Crystal record: Ti3Nb2V2N7 (R3m)

The starting structure is that of TiN (Fm-3m), with 2/7 of the Ti replaced by V and 2/7 of the Ti replaced by Nb in one ordered arrangement.

We optimised the atoms and lattice with plane-wave r2SCAN in VASP, keeping the symmetry. For comparison we relaxed it with PBEsol (VASP) and the machine-learned potential PET-MAD-S 1.6.

Computing times, on virtual CPUs of a shared Intel Xeon server
Method | k-points | One run
r2SCAN (VASP) | 11×11×11 | 4.7 min on 16 CPUs
PBEsol (VASP) | 11×11×11 | 3.6 min on 12 CPUs
PET-MAD-S 1.6 | n/a | under 1 s on 1 CPU
One run is the wall time to compute the 14-atom cell from scratch, at fixed geometry with those k-points, plus any analysis of its bands, orbitals and charges, which differs between methods.

A machine-learned potential finds that this structure, once disturbed, distorts and gains at least 8 meV per atom. The density of states is a broadened average over interpolated bands, and can be 20% or more from the value at the Fermi level itself.

Property | r2SCAN | PBEsol | PET-MAD-S 1.6
Formation energy (eV/atom) | −1.508 | −1.519 | −1.518
Volume per atom (Å³) | 9.62 | 9.41 | 9.62
Bulk modulus (GPa) | n/a | n/a | 271
Density of states within 0.4 eV of E_F (states/eV per atom) | 0.57 | 0.57 | n/a

It has no band gap in r2SCAN, and the states at the Fermi level are mainly V d and Ti d.

At 0 K, PET-MAD-S 1.6 finds it unstable, with imaginary vibration in a supercell of 56 atoms (down to 224i cm⁻¹).

The crystal is trigonal (R3m). Its primitive cell in POSCAR format:
Ti3Nb2V2N7
1.0
-1.499 2.5963 0
-1.499 -2.5963 0
1.499 -0.8654 17.3053
N Ti V Nb
7 3 2 2
Direct
0.2904 0.6452 0.9355
0.8646 0.9323 0.7969
0.4256 0.2128 0.6384
0.9992 0.4996 0.4987
0.5723 0.7861 0.3584
0.1345 0.0673 0.2018
0.7132 0.3566 0.0699
0.5772 0.2886 0.8657
0.7134 0.8567 0.57
0.2851 0.1425 0.4276
0.0017 0.0009 0.0026
0.4244 0.7122 0.1366
0.1449 0.5725 0.7174
0.8536 0.4268 0.2804